AuAgPd2In (R3m)

AuAgPd2In was built from AuAgCu2In (R3m; itself made from Ag4In by substitution) by replacing Cu by Pd.

How was it computed?
The geometry is from r2SCAN (VASP, 500 eV cutoff) under symmetry constraints. Single-point runs followed with the hybrid HSE06 (VASP). Values from PBEsol (VASP) and the machine-learned potential MACE-MPA-0 follow a separate relaxation.

Computing times, on virtual CPUs of a shared Intel Xeon server
Method | k-points | One run
r2SCAN (VASP) | 13×13×13 | not given
PBEsol (VASP) | 13×13×13 | not given
OFR2 (VASP) | 13×13×13 | not given
HSE06 (VASP) | 10×10×10 | not given
MACE-MPA-0 | n/a | under 1 s on 1 CPU
PBEsol+DMFT (w2dynamics) | 14×14×14 | 25 min on 8 CPUs
One run is the wall time to compute the 5-atom cell from scratch, at fixed geometry with those k-points, plus any analysis of its bands, orbitals and charges, which differs between methods. HSE06 (VASP) takes its exact exchange from every second k-point along each axis. DMFT's k-points and times are for primitive cells, which can have fewer atoms, and one run covers its bands and all the iterations of its loop.

HSE06 tends to make a metal's bands too wide and its moments too large, so a GGA is often nearer to measurement. The density of states is a broadened average over interpolated bands, and can be 20% or more from the value at the Fermi level itself.

Where are the atoms?
The crystal is trigonal, R3m (No. 160, hexagonal axes), with a = 2.981 Å, c = 33.835 Å. Its sites are Pd 3a (0, 0, 0.5996), 3a (0, 0, 0.8012); Ag 3a (0, 0, 0.4025); In 3a (0, 0, 0.9969); Au 3a (0, 0, 0.1998).

What does the calculation predict?
Method | Formation energy (eV/atom) | Volume per atom (Å³) | Bulk modulus (GPa) | Density of states at E_F (states/eV per atom)
r2SCAN | −0.092 | 17.36 | n/a | 0.39
HSE06 | n/a | n/a | n/a | 0.26
PBEsol | −0.072 | 16.76 | n/a | 0.43
MACE-MPA-0 | −0.078 | 17.83 | 101 | n/a

It has no band gap in r2SCAN. It has none in HSE06 either. Dynamical mean-field theory (PBEsol+DMFT in w2dynamics; U = 5.1 eV and J = 0.7 eV on Pd d) describes the paramagnet at 600 K. Such results depend on U and J. The paramagnet is a Fermi liquid. It has a mass enhancement of 1.0 and no large unscreened d moment.

What is known of its stability?
At 0 K, MACE-MPA-0 finds no imaginary vibration in a supercell of 80 atoms.